Relaxed structures: SbVTe4

A uniaxial stress strained a sheet of SbVTe4 in its plane, at right angles to a shortest lattice vector. Positive strain is tensile. The atoms and the rest of the lattice relaxed, so that the only stress is the imposed one.

A sheet of SbVTe4, -1.5% uniaxial strain in its plane, at right angles to a shortest lattice vector, spin-polarized, relaxed in PBE (VASP):
6
Lattice="0 3.7835 0 -7.2165 0 0 0 0 16.4077" pbc="T T F"
Te -1.528 1.892 6.475
Te -4.74 0 6.565
Sb 0 0 8.204
V -3.608 1.892 8.204
Te -2.477 0 9.842
Te -5.689 1.892 9.933

A sheet of SbVTe4, +1.5% uniaxial strain in its plane, at right angles to a shortest lattice vector, spin-polarized, relaxed in PBE (VASP):
6
Lattice="0 3.7424 0 -7.4363 0 0 0 0 16.4077" pbc="T T F"
Te -1.61 1.871 6.496
Te -4.898 0 6.579
Sb 0 0 8.204
V -3.718 1.871 8.204
Te -2.538 0 9.829
Te -5.826 1.871 9.912

A sheet of SbVTe4, +3% uniaxial strain in its plane, at right angles to a shortest lattice vector, spin-polarized, relaxed in PBE (VASP):
6
Lattice="0 3.7081 0 -7.5462 0 0 0 0 16.4077" pbc="T T F"
Te -1.649 1.854 6.496
Te -4.981 0 6.582
Sb 0 0 8.204
V -3.773 1.854 8.204
Te -2.566 0 9.826
Te -5.897 1.854 9.912

A sheet of SbVTe4, +3% uniaxial strain in its plane, at right angles to a shortest lattice vector, other dimensions held, spin-polarized, relaxed in PBE (VASP):
6
Lattice="0 3.7632 0 -7.5462 0 0 0 0 16.4077" pbc="T T F"
Te -1.643 1.882 6.515
Te -4.967 0 6.592
Sb 0 0 8.204
V -3.773 1.882 8.204
Te -2.579 0 9.815
Te -5.903 1.882 9.892
